Relaxed structures: InGaAlP3

Films of InGaAlP3 with (11-20) faces were cut to different thicknesses. Each has the bulk's composition, and bare surfaces. Indices refer to the conventional cell of the ordered crystal (P3m1). The in-plane lattice was held at the bulk's, and all atoms relaxed.

The (11-20) surface of InGaAlP3 (P3m1), 4.0 Å film, relaxed in PBE (Quantum ESPRESSO):
12
Lattice="9.8359 0 0 0 6.9241 0 0 0 14.9981" pbc="T T F"
P 5.462 1.009 6.143
P 2.362 3.314 6.394
P 9.007 5.538 6.361
Al 3.384 1.35 7.18
Ga 0.198 3.613 7.249
In 6.636 5.949 7.203
Ga 0.198 0.151 7.749
In 6.636 2.487 7.795
Al 3.384 4.812 7.818
P 9.007 2.076 8.637
P 2.362 6.776 8.604
P 5.462 4.471 8.855

The (11-20) surface of InGaAlP3 (P3m1), 6.0 Å film, relaxed in PBE (Quantum ESPRESSO):
18
Lattice="9.8359 0 0 0 6.9241 0 0 0 16.9962" pbc="T T F"
P 5.573 1.225 6.143
P 9.186 5.742 6.347
P 2.453 3.439 6.391
In 6.665 5.94 6.714
Al 3.364 1.332 6.907
Ga 0.181 3.616 6.929
In 6.367 2.111 8.498
P 8.983 2.114 8.498
Al 3.105 4.428 8.498
P 5.495 4.508 8.498
Ga 9.793 6.728 8.498
P 2.395 6.764 8.498
Al 3.364 1.332 10.09
Ga 0.181 3.616 10.068
In 6.665 5.94 10.282
P 2.453 3.439 10.605
P 9.186 5.742 10.649
P 5.573 1.225 10.853

The (11-20) surface of InGaAlP3 (P3m1), 8.0 Å film, relaxed in PBE (Quantum ESPRESSO):
24
Lattice="9.8359 0 0 0 6.9241 0 0 0 18.9944" pbc="T T F"
P 5.551 1.209 6.075
P 2.464 3.447 6.411
P 9.189 5.745 6.364
In 6.685 5.992 6.81
Al 3.397 1.368 7.003
Ga 0.224 3.661 7.047
In 6.458 2.199 8.286
Al 3.157 4.507 8.421
Ga 9.83 6.806 8.415
P 5.531 4.55 8.538
P 9.036 2.173 8.554
P 2.411 6.812 8.556
P 2.411 3.35 10.438
P 9.036 5.635 10.441
P 5.531 1.088 10.456
Al 3.157 1.045 10.573
Ga 9.83 3.344 10.579
In 6.458 5.661 10.709
Ga 0.224 0.199 11.947
Al 3.397 4.83 11.992
In 6.685 2.53 12.184
P 9.189 2.283 12.63
P 2.464 6.909 12.584
P 5.551 4.671 12.919
